Relaxed structures: KAlTe2

Biaxial strain was applied to KAlTe2 in the (001) plane. Positive strain is tensile. Indices refer to the conventional cell of the ordered crystal (P42/m). The atoms and the rest of the lattice relaxed, so that the only stress is the imposed one.

KAlTe2 (P42/m), relaxed in HSE06 (VASP):
{"group": "P4_2/m", "cell": {"a": 7.906, "c": 6.358}, "sites": [["Al", "2e", 0, 0, 0.25], ["K", "2c", 0, 0.5, 0], ["Te", "4j", 0.1228, 0.7665, 0.5]]}

KAlTe2 (P42/m), relaxed in PBEsol (GPAW):
{"group": "P4_2/m", "cell": {"a": 7.669, "c": 6.267}, "sites": [["Al", "2e", 0, 0, 0.25], ["K", "2c", 0, 0.5, 0], ["Te", "4j", 0.1205, 0.7532, 0.5]]}

KAlTe2 (P42/m), relaxed in SOGGA (VASP):
{"group": "P4_2/m", "cell": {"a": 7.666, "c": 6.236}, "sites": [["Al", "2e", 0, 0, 0.25], ["K", "2c", 0, 0.5, 0], ["Te", "4j", 0.12, 0.7524, 0.5]]}

KAlTe2 (P42/m), -3% biaxial strain in the (001) plane, relaxed in HSE06 (VASP):
{"group": "P4_2/m", "cell": {"a": 7.674, "c": 6.405}, "sites": [["Al", "2e", 0, 0, 0.25], ["K", "2c", 0, 0.5, 0], ["Te", "4j", 0.1188, 0.7572, 0.5]]}

KAlTe2 (P42/m), -3% biaxial strain in the (001) plane, relaxed in PBEsol (GPAW):
{"group": "P4_2/m", "cell": {"a": 7.439, "c": 6.327}, "sites": [["Al", "2e", 0, 0, 0.25], ["K", "2c", 0, 0.5, 0], ["Te", "4j", 0.1176, 0.7445, 0.5]]}

KAlTe2 (P42/m), -3% biaxial strain in the (001) plane, relaxed in r2SCAN (VASP):
{"group": "P4_2/m", "cell": {"a": 7.607, "c": 6.367}, "sites": [["Al", "2e", 0, 0, 0.25], ["K", "2c", 0, 0.5, 0], ["Te", "4j", 0.1177, 0.7521, 0.5]]}

KAlTe2 (P42/m), -3% biaxial strain in the (001) plane, relaxed in SOGGA (VASP):
{"group": "P4_2/m", "cell": {"a": 7.434, "c": 6.297}, "sites": [["Al", "2e", 0, 0, 0.25], ["K", "2c", 0, 0.5, 0], ["Te", "4j", 0.1169, 0.7435, 0.5]]}

KAlTe2 (P42/m), -1.5% biaxial strain in the (001) plane, relaxed in HSE06 (VASP):
{"group": "P4_2/m", "cell": {"a": 7.793, "c": 6.379}, "sites": [["Al", "2e", 0, 0, 0.25], ["K", "2c", 0, 0.5, 0], ["Te", "4j", 0.1208, 0.7619, 0.5]]}

KAlTe2 (P42/m), -1.5% biaxial strain in the (001) plane, relaxed in PBEsol (GPAW):
{"group": "P4_2/m", "cell": {"a": 7.554, "c": 6.295}, "sites": [["Al", "2e", 0, 0, 0.25], ["K", "2c", 0, 0.5, 0], ["Te", "4j", 0.1189, 0.7487, 0.5]]}

KAlTe2 (P42/m), -1.5% biaxial strain in the (001) plane, relaxed in r2SCAN (VASP):
{"group": "P4_2/m", "cell": {"a": 7.724, "c": 6.338}, "sites": [["Al", "2e", 0, 0, 0.25], ["K", "2c", 0, 0.5, 0], ["Te", "4j", 0.1189, 0.7563, 0.5]]}

KAlTe2 (P42/m), -1.5% biaxial strain in the (001) plane, relaxed in SOGGA (VASP):
{"group": "P4_2/m", "cell": {"a": 7.549, "c": 6.265}, "sites": [["Al", "2e", 0, 0, 0.25], ["K", "2c", 0, 0.5, 0], ["Te", "4j", 0.1182, 0.7477, 0.5]]}

KAlTe2 (P42/m), +1.5% biaxial strain in the (001) plane, relaxed in HSE06 (VASP):
{"group": "P4_2/m", "cell": {"a": 8.03, "c": 6.341}, "sites": [["Al", "2e", 0, 0, 0.25], ["K", "2c", 0, 0.5, 0], ["Te", "4j", 0.1252, 0.7718, 0.5]]}

KAlTe2 (P42/m), +1.5% biaxial strain in the (001) plane, relaxed in PBEsol (GPAW):
{"group": "P4_2/m", "cell": {"a": 7.784, "c": 6.24}, "sites": [["Al", "2e", 0, 0, 0.25], ["K", "2c", 0, 0.5, 0], ["Te", "4j", 0.1225, 0.7579, 0.5]]}

KAlTe2 (P42/m), +1.5% biaxial strain in the (001) plane, relaxed in r2SCAN (VASP):
{"group": "P4_2/m", "cell": {"a": 7.96, "c": 6.291}, "sites": [["Al", "2e", 0, 0, 0.25], ["K", "2c", 0, 0.5, 0], ["Te", "4j", 0.1221, 0.7653, 0.5]]}

KAlTe2 (P42/m), +1.5% biaxial strain in the (001) plane, relaxed in SOGGA (VASP):
{"group": "P4_2/m", "cell": {"a": 7.779, "c": 6.21}, "sites": [["Al", "2e", 0, 0, 0.25], ["K", "2c", 0, 0.5, 0], ["Te", "4j", 0.122, 0.757, 0.5]]}

KAlTe2 (P42/m), +3% biaxial strain in the (001) plane, relaxed in HSE06 (VASP):
{"group": "P4_2/m", "cell": {"a": 8.149, "c": 6.33}, "sites": [["Al", "2e", 0, 0, 0.25], ["K", "2c", 0, 0.5, 0], ["Te", "4j", 0.1274, 0.777, 0.5]]}

KAlTe2 (P42/m), +3% biaxial strain in the (001) plane, relaxed in PBEsol (GPAW):
{"group": "P4_2/m", "cell": {"a": 7.899, "c": 6.219}, "sites": [["Al", "2e", 0, 0, 0.25], ["K", "2c", 0, 0.5, 0], ["Te", "4j", 0.1248, 0.7628, 0.5]]}

KAlTe2 (P42/m), +3% biaxial strain in the (001) plane, relaxed in r2SCAN (VASP):
{"group": "P4_2/m", "cell": {"a": 8.077, "c": 6.273}, "sites": [["Al", "2e", 0, 0, 0.25], ["K", "2c", 0, 0.5, 0], ["Te", "4j", 0.124, 0.77, 0.5]]}

KAlTe2 (P42/m), +3% biaxial strain in the (001) plane, relaxed in SOGGA (VASP):
{"group": "P4_2/m", "cell": {"a": 7.894, "c": 6.187}, "sites": [["Al", "2e", 0, 0, 0.25], ["K", "2c", 0, 0.5, 0], ["Te", "4j", 0.1244, 0.762, 0.5]]}

KAlTe2 (P42/m), +3% biaxial strain in the (001) plane, other dimensions held, relaxed in HSE06 (VASP):
{"group": "P4_2/m", "cell": {"a": 8.149, "c": 6.36}, "sites": [["Al", "2e", 0, 0, 0.25], ["K", "2c", 0, 0.5, 0], ["Te", "4j", 0.1271, 0.7776, 0.5]]}

KAlTe2 (P42/m), +3% biaxial strain in the (001) plane, other dimensions held, relaxed in PBEsol (GPAW):
{"group": "P4_2/m", "cell": {"a": 7.899, "c": 6.266}, "sites": [["Al", "2e", 0, 0, 0.25], ["K", "2c", 0, 0.5, 0], ["Te", "4j", 0.1242, 0.7636, 0.5]]}

KAlTe2 (P42/m), +3% biaxial strain in the (001) plane, other dimensions held, relaxed in r2SCAN (VASP):
{"group": "P4_2/m", "cell": {"a": 8.077, "c": 6.313}, "sites": [["Al", "2e", 0, 0, 0.25], ["K", "2c", 0, 0.5, 0], ["Te", "4j", 0.1235, 0.7707, 0.5]]}

KAlTe2 (P42/m), +3% biaxial strain in the (001) plane, other dimensions held, relaxed in SOGGA (VASP):
{"group": "P4_2/m", "cell": {"a": 7.894, "c": 6.236}, "sites": [["Al", "2e", 0, 0, 0.25], ["K", "2c", 0, 0.5, 0], ["Te", "4j", 0.1237, 0.7627, 0.5]]}
